Relaxed structures: In4Ga4S3Se5

One point defect at a time was put into In4Ga4S3Se5: Ga vacancy (next to 1 In and 3 S); Se vacancy (site 1 of 5); S-on-Se antisite (site 1 of 5). The perfect cell has 48 atoms. Its lattice was held, and the atoms relaxed.

In4Ga4S3Se5 (P3m1), relaxed in r2SCAN+D3(BJ):
{"group": "P3m1", "cell": {"a": 3.819, "c": 32.602}, "sites": [["Ga", "1a", 0, 0, 0.0313], ["Ga", "1a", 0, 0, 0.547], ["Ga", "1a", 0, 0, 0.9565], ["Ga", "1b", "1/3", "2/3", 0.7087], ["In", "1a", 0, 0, 0.467], ["In", "1b", "1/3", "2/3", 0.2065], ["In", "1b", "1/3", "2/3", 0.2918], ["In", "1b", "1/3", "2/3", 0.7889], ["S", "1b", "1/3", "2/3", 0.9273], ["S", "1c", "2/3", "1/3", 0.3285], ["S", "1c", "2/3", "1/3", 0.6791], ["Se", "1b", "1/3", "2/3", 0.0657], ["Se", "1b", "1/3", "2/3", 0.4248], ["Se", "1b", "1/3", "2/3", 0.5817], ["Se", "1c", "2/3", "1/3", 0.1643], ["Se", "1c", "2/3", "1/3", 0.831]]}

A neutral Ga vacancy (next to 1 In and 3 S) in In4Ga4S3Se5 (P3m1), 48-atom cell, spin-polarized, relaxed in r2SCAN+D3(BJ):
{"group": "P31m", "cell": {"a": 6.615, "c": 32.602}, "sites": [["Ga", "2b", "1/3", "2/3", 0.7108], ["Ga", "3c", 0, 0.3325, 0.5551], ["Ga", "3c", 0, 0.3339, 0.9499], ["Ga", "3c", 0, 0.3342, 0.0249], ["In", "1a", 0, 0, 0.2074], ["In", "1a", 0, 0, 0.293], ["In", "1a", 0, 0, 0.7518], ["In", "2b", "1/3", "2/3", 0.2075], ["In", "2b", "1/3", "2/3", 0.2931], ["In", "2b", "1/3", "2/3", 0.7912], ["In", "3c", 0, 0.3336, 0.4748], ["S", "1a", 0, 0, 0.921], ["S", "2b", "1/3", "2/3", 0.9202], ["S", "3c", 0, 0.6668, 0.3299], ["S", "3c", 0, 0.6821, 0.6919], ["Se", "1a", 0, 0, 0.0593], ["Se", "1a", 0, 0, 0.4325], ["Se", "1a", 0, 0, 0.59], ["Se", "2b", "1/3", "2/3", 0.0597], ["Se", "2b", "1/3", "2/3", 0.4324], ["Se", "2b", "1/3", "2/3", 0.5899], ["Se", "3c", 0, 0.6666, 0.1651], ["Se", "3c", 0, 0.7181, 0.8176]]}

A neutral Ga vacancy (next to 1 In and 3 S) in In4Ga4S3Se5 (P3m1), 48-atom cell, spin-polarized, relaxed in rVV10:
{"group": "P31m", "cell": {"a": 6.769, "c": 32.34}, "sites": [["Ga", "2b", "1/3", "2/3", 0.7099], ["Ga", "3c", 0, 0.3317, 0.5561], ["Ga", "3c", 0, 0.3341, 0.9488], ["Ga", "3c", 0, 0.3343, 0.0261], ["In", "1a", 0, 0, 0.2065], ["In", "1a", 0, 0, 0.2944], ["In", "1a", 0, 0, 0.75], ["In", "2b", "1/3", "2/3", 0.2065], ["In", "2b", "1/3", "2/3", 0.2945], ["In", "2b", "1/3", "2/3", 0.7931], ["In", "3c", 0, 0.333, 0.4735], ["S", "1a", 0, 0, 0.9194], ["S", "2b", "1/3", "2/3", 0.9184], ["S", "3c", 0, 0.6667, 0.3319], ["S", "3c", 0, 0.6782, 0.6893], ["Se", "1a", 0, 0, 0.0616], ["Se", "1a", 0, 0, 0.4301], ["Se", "1a", 0, 0, 0.5924], ["Se", "2b", "1/3", "2/3", 0.0621], ["Se", "2b", "1/3", "2/3", 0.4302], ["Se", "2b", "1/3", "2/3", 0.5917], ["Se", "3c", 0, 0.6667, 0.1631], ["Se", "3c", 0, 0.72, 0.8195]]}

A neutral Se vacancy (site 1 of 5) in In4Ga4S3Se5 (P3m1), 48-atom cell, relaxed in r2SCAN+D3(BJ):
{"group": "P31m", "cell": {"a": 6.615, "c": 32.602}, "sites": [["Ga", "1a", 0, 0, 0.7076], ["Ga", "2b", "1/3", "2/3", 0.7079], ["Ga", "3c", 0, 0.3233, 0.5437], ["Ga", "3c", 0, 0.3333, 0.9573], ["Ga", "3c", 0, 0.3333, 0.0321], ["In", "1a", 0, 0, 0.2081], ["In", "1a", 0, 0, 0.2933], ["In", "1a", 0, 0, 0.788], ["In", "2b", "1/3", "2/3", 0.2096], ["In", "2b", "1/3", "2/3", 0.2951], ["In", "2b", "1/3", "2/3", 0.7881], ["In", "3c", 0, 0.2821, 0.463], ["S", "1a", 0, 0, 0.928], ["S", "2b", "1/3", "2/3", 0.928], ["S", "3c", 0, 0.6661, 0.6782], ["S", "3c", 0, 0.6699, 0.3313], ["Se", "1a", 0, 0, 0.0667], ["Se", "1a", 0, 0, 0.5822], ["Se", "2b", "1/3", "2/3", 0.0666], ["Se", "2b", "1/3", "2/3", 0.4258], ["Se", "2b", "1/3", "2/3", 0.5766], ["Se", "3c", 0, 0.6645, 0.1668], ["Se", "3c", 0, 0.6669, 0.8302]]}

A neutral Se vacancy (site 1 of 5) in In4Ga4S3Se5 (P3m1), 48-atom cell, relaxed in rVV10:
{"group": "P31m", "cell": {"a": 6.769, "c": 32.34}, "sites": [["Ga", "1a", 0, 0, 0.7062], ["Ga", "2b", "1/3", "2/3", 0.7066], ["Ga", "3c", 0, 0.3237, 0.545], ["Ga", "3c", 0, 0.3333, 0.956], ["Ga", "3c", 0, 0.3333, 0.033], ["In", "1a", 0, 0, 0.207], ["In", "1a", 0, 0, 0.2944], ["In", "1a", 0, 0, 0.7888], ["In", "2b", "1/3", "2/3", 0.2087], ["In", "2b", "1/3", "2/3", 0.2965], ["In", "2b", "1/3", "2/3", 0.789], ["In", "3c", 0, 0.2823, 0.4618], ["S", "1a", 0, 0, 0.926], ["S", "2b", "1/3", "2/3", 0.926], ["S", "3c", 0, 0.6657, 0.676], ["S", "3c", 0, 0.6704, 0.3332], ["Se", "1a", 0, 0, 0.0686], ["Se", "1a", 0, 0, 0.5844], ["Se", "2b", "1/3", "2/3", 0.0686], ["Se", "2b", "1/3", "2/3", 0.4237], ["Se", "2b", "1/3", "2/3", 0.5789], ["Se", "3c", 0, 0.6642, 0.1649], ["Se", "3c", 0, 0.667, 0.8321]]}

A neutral S-on-Se antisite (site 1 of 5) in In4Ga4S3Se5 (P3m1), 48-atom cell, relaxed in r2SCAN+D3(BJ):
{"group": "P31m", "cell": {"a": 6.615, "c": 32.602}, "sites": [["Ga", "1a", 0, 0, 0.7082], ["Ga", "2b", "1/3", "2/3", 0.7082], ["Ga", "3c", 0, 0.3327, 0.546], ["Ga", "3c", 0, 0.3333, 0.9567], ["Ga", "3c", 0, "1/3", 0.0315], ["In", "1a", 0, 0, 0.2074], ["In", "1a", 0, 0, 0.2927], ["In", "1a", 0, 0, 0.7884], ["In", "2b", "1/3", "2/3", 0.2075], ["In", "2b", "1/3", "2/3", 0.2928], ["In", "2b", "1/3", "2/3", 0.7884], ["In", "3c", 0, 0.3295, 0.4658], ["S", "1a", 0, 0, 0.4286], ["S", "1a", 0, 0, 0.9275], ["S", "2b", "1/3", "2/3", 0.9275], ["S", "3c", 0, 0.6666, 0.6785], ["S", "3c", 0, 0.6671, 0.3294], ["Se", "1a", 0, 0, 0.066], ["Se", "1a", 0, 0, 0.5809], ["Se", "2b", "1/3", "2/3", 0.066], ["Se", "2b", "1/3", "2/3", 0.424], ["Se", "2b", "1/3", "2/3", 0.5805], ["Se", "3c", 0, 0.6665, 0.1652], ["Se", "3c", 0, 0.6667, 0.8305]]}

A neutral S-on-Se antisite (site 1 of 5) in In4Ga4S3Se5 (P3m1), 48-atom cell, relaxed in rVV10:
{"group": "P31m", "cell": {"a": 6.769, "c": 32.34}, "sites": [["Ga", "1a", 0, 0, 0.7074], ["Ga", "2b", "1/3", "2/3", 0.7074], ["Ga", "3c", 0, 0.3324, 0.5469], ["Ga", "3c", 0, 0.3333, 0.0324], ["Ga", "3c", 0, 0.3333, 0.9556], ["In", "1a", 0, 0, 0.2063], ["In", "1a", 0, 0, 0.2938], ["In", "1a", 0, 0, 0.7897], ["In", "2b", "1/3", "2/3", 0.2063], ["In", "2b", "1/3", "2/3", 0.2938], ["In", "2b", "1/3", "2/3", 0.7898], ["In", "3c", 0, 0.329, 0.4646], ["S", "1a", 0, 0, 0.4266], ["S", "1a", 0, 0, 0.9257], ["S", "2b", "1/3", "2/3", 0.9257], ["S", "3c", 0, 0.6666, 0.6771], ["S", "3c", 0, 0.667, 0.331], ["Se", "1a", 0, 0, 0.0679], ["Se", "1a", 0, 0, 0.5829], ["Se", "2b", "1/3", "2/3", 0.0679], ["Se", "2b", "1/3", "2/3", 0.4218], ["Se", "2b", "1/3", "2/3", 0.5824], ["Se", "3c", 0, 0.6667, 0.163], ["Se", "3c", 0, 0.6667, 0.8327]]}
